Relaxed structures: Cd5HgS6

Biaxial strain was applied to Cd5HgS6 in the (001) plane. Positive strain is tensile. Indices refer to the conventional cell of the ordered crystal (Cm). On the cubic axes of the simpler crystal in which Cd and Hg aren't told apart, (001) is of the type {111}. The atoms and the rest of the lattice relaxed, so that the only stress is the imposed one.

Cd5HgS6 (Cm), +0.5% biaxial strain in the (001) plane, relaxed in PBEsol (VASP):
{"group": "Cm", "cell": {"a": 21.489, "b": 4.155, "c": 7.126, "beta": 109.06}, "sites": [["Cd", "2a", 0.0005, 0, 0.9986], ["Cd", "2a", 0.1668, 0, 0.8332], ["Cd", "2a", 0.1669, 0.5, 0.3322], ["Cd", "2a", 0.3329, 0.5, 0.1654], ["Cd", "2a", 0.3332, 0, 0.6657], ["Hg", "2a", 0.0002, 0.5, 0.4992], ["S", "2a", 0.125, 0, 0.1263], ["S", "2a", 0.1258, 0.5, 0.6269], ["S", "2a", 0.2915, 0, 0.9593], ["S", "2a", 0.2916, 0.5, 0.4595], ["S", "2a", 0.4575, 0.5, 0.2893], ["S", "2a", 0.4579, 0, 0.7944]]}

Cd5HgS6 (Cm), +1% biaxial strain in the (001) plane, relaxed in PBEsol (VASP):
{"group": "Cm", "cell": {"a": 21.516, "b": 4.176, "c": 7.101, "beta": 108.62}, "sites": [["Cd", "2a", 0.0006, 0, 0.9977], ["Cd", "2a", 0.167, 0, 0.8324], ["Cd", "2a", 0.167, 0.5, 0.3314], ["Cd", "2a", 0.333, 0.5, 0.1646], ["Cd", "2a", 0.3334, 0, 0.6649], ["Hg", "2a", 0.0004, 0.5, 0.4982], ["S", "2a", 0.1249, 0, 0.1271], ["S", "2a", 0.1257, 0.5, 0.6278], ["S", "2a", 0.2914, 0, 0.9601], ["S", "2a", 0.2915, 0.5, 0.4603], ["S", "2a", 0.4574, 0.5, 0.2902], ["S", "2a", 0.4578, 0, 0.7953]]}

Cd5HgS6 (Cm), +1.5% biaxial strain in the (001) plane, relaxed in PBEsol (VASP):
{"group": "Cm", "cell": {"a": 21.544, "b": 4.197, "c": 7.076, "beta": 108.19}, "sites": [["Cd", "2a", 0.0007, 0, 0.997], ["Cd", "2a", 0.1671, 0, 0.8317], ["Cd", "2a", 0.1671, 0.5, 0.3305], ["Cd", "2a", 0.3332, 0.5, 0.1638], ["Cd", "2a", 0.3335, 0, 0.6641], ["Hg", "2a", 0.0005, 0.5, 0.4973], ["S", "2a", 0.1247, 0, 0.1279], ["S", "2a", 0.1256, 0.5, 0.6286], ["S", "2a", 0.2913, 0, 0.9609], ["S", "2a", 0.2914, 0.5, 0.4611], ["S", "2a", 0.4573, 0.5, 0.2911], ["S", "2a", 0.4577, 0, 0.7962]]}

Cd5HgS6 (Cm), +1.5% biaxial strain in the (001) plane, other dimensions held, relaxed in PBEsol (VASP):
{"group": "Cm", "cell": {"a": 21.656, "b": 4.197, "c": 7.164, "beta": 108.81}, "sites": [["Cd", "2a", 0.0005, 0, 0.9983], ["Cd", "2a", 0.1669, 0, 0.8327], ["Cd", "2a", 0.1669, 0.5, 0.3317], ["Cd", "2a", 0.333, 0.5, 0.165], ["Cd", "2a", 0.3333, 0, 0.6652], ["Hg", "2a", 0.0003, 0.5, 0.4989], ["S", "2a", 0.1249, 0, 0.1265], ["S", "2a", 0.1258, 0.5, 0.6273], ["S", "2a", 0.2915, 0, 0.9596], ["S", "2a", 0.2915, 0.5, 0.4597], ["S", "2a", 0.4575, 0.5, 0.29], ["S", "2a", 0.4578, 0, 0.7949]]}
